Zr2Sn2S4SeTe3 (Pm)

Zr2Sn2S4SeTe3 was modelled from Sn4S4SeTe3 (Cm; itself made from SnS2 by substitution) by making a 2 + 2 superlattice of Sn and Zr (100) planes (on the ordered crystal's own axes).

Method
We optimised the atoms and lattice with plane-wave PBEsol in VASP, keeping the symmetry. We then ran r2SCAN (VASP) on the result. For comparison we relaxed it with the machine-learned potential SevenNet-0.

Computing times, on virtual CPUs of a shared server
Method | k-points | One run
PBEsol (VASP) | 4×4×3 | 3 min on 8 CPUs
r2SCAN (VASP) | 4×4×3 | 6.4 min on 8 CPUs
SevenNet-0 | n/a | under 1 s on 1 CPU
One run is the wall time to compute the 24-atom cell from scratch, at fixed geometry with those k-points, plus any analysis of its bands, orbitals and charges, which differs between methods.

The density of states is a broadened average over interpolated bands, and can be 20% or more from the value at the Fermi level itself. The formation energy's elemental references include the S8 molecule.

Structure
The crystal is monoclinic, Pm (No. 6), with a = 7.308 Å, b = 8.083 Å, c = 10.844 Å, β = 90.5°. Its sites are S 2c (0.002, 0.221, 0.6089), 2c (0.496, 0.275, 0.1212), 2c (0.503, 0.216, 0.6265), 2c (0.997, 0.275, 0.1415); Se 1b (0.769, 1/2, 0.8803), 1a (0.259, 0, 0.3606); Zr 1a (0.748, 0, 0.6098), 2c (0.008, 0.234, 0.3784), 1a (0.261, 0, 0.6096); Sn 1b (0.246, 1/2, 0.1280), 2c (0.504, 0.259, 0.8815), 1b (0.745, 1/2, 0.1343); Te 1b (0.210, 1/2, 0.8544), 1a (0.719, 0, 0.3429), 1a (0.217, 0, 0.8812), 1b (0.735, 1/2, 0.4005), 1a (0.789, 0, 0.8852), 1b (0.279, 1/2, 0.3970).

Properties
Method | Formation energy (eV/atom) | Volume per atom (Å³) | Bulk modulus (GPa) | Density of states within 0.4 eV of E_F (states/eV per atom)
PBEsol | −0.741 | 26.69 | n/a | 0.27
SevenNet-0 | −0.766 | 28.12 | 23 | n/a
r2SCAN | n/a | n/a | n/a | 0.21

It has no band gap in PBEsol.

Stability
At 0 K, SevenNet-0 finds no imaginary vibration at the zone centre.